CoSb2O6 (P-31m)

The starting structure is a calculated one from the Open Quantum Materials Database.

Structure relaxed by r2SCAN in the program VASP. Also run on that structure: the hybrid HSE06 (VASP). Relaxed separately: PBEsol (VASP).

Computing times, on virtual CPUs of a shared Intel Xeon server
Method | k-points | One run
r2SCAN (VASP) | 5×5×5 | not given
r2SCAN (GPAW) | 5×5×5 | 5.2 min on 8 CPUs
PBEsol (VASP) | 5×5×5 | not given
HSE06 (VASP) | 3×3×3 | not given
PBEsol+DMFT (w2dynamics) | 8×8×8 | not given
One run is the wall time to compute the 9-atom cell from scratch, at fixed geometry with those k-points, plus any analysis of its bands, orbitals and charges, which differs between methods. DMFT's k-points and times are for primitive cells, which can have fewer atoms, and one run covers its bands and all the iterations of its loop.

Spin-orbit coupling is left out of the properties listed below, though the crystal holds Sb. Bulk CoSb2O6 was computed with parallel spins. At its relaxed geometry under PBEsol, the lower of two antiparallel starts ends about 20 meV per magnetic atom lower, so the moment, gap and stability given are not the ground state's.

data_CoSb2O6
_symmetry_space_group_name_H-M 'P-31m'
_symmetry_Int_Tables_number 162
_cell_length_a 5.189
_cell_length_b 5.189
_cell_length_c 4.454
_cell_angle_alpha 90
_cell_angle_beta 90
_cell_angle_gamma 120
loop_
_atom_site_label
_atom_site_fract_x
_atom_site_fract_y
_atom_site_fract_z
O1 0 0.3499 0.2617
Co1 0 0 0
Sb1 0.3333 0.6667 0.5

At 0 K, PBEsol finds no imaginary vibration at the zone centre.

Method | Band gap (eV) | Formation energy (eV/atom) | Spin moment per atom (μB) | Volume per atom (Å³)
r2SCAN | 1.19 | −1.499 | 0.33 | 11.54
HSE06 | 3.04 | n/a | 0.33 | n/a
PBEsol | 0.04 | −1.266 | 0.33 | 11.46

In r2SCAN the valence edge is mainly Co d; the conduction edge is mainly Sb s and O s. Dynamical mean-field theory (PBEsol+DMFT in w2dynamics; U = 8.1 eV and J = 0.88 eV on Co d; a static U of 8 eV on O p and 2 eV on Sb p) describes the paramagnet at 600 K. Such results depend on U and J, and a gap is typically 0.6 eV off. The paramagnet is an insulator, whose states are 94% Co d just below the gap and 2% just above. It has a gap of about 2.2 eV and unscreened d moments of up to 2.9 μB.

The measured lattice constant a is 5.1318 Å (Nikulin et al., 2017; one of 2 reports), while r2SCAN gives 5.189 Å. The measured lattice constant c is 4.552 Å (Nikulin et al., 2017; one of 2 reports), while r2SCAN gives 4.454 Å. The measured volume per atom is 11.54 Å³ (Nikulin et al., 2017), while r2SCAN gives 11.54 Å³.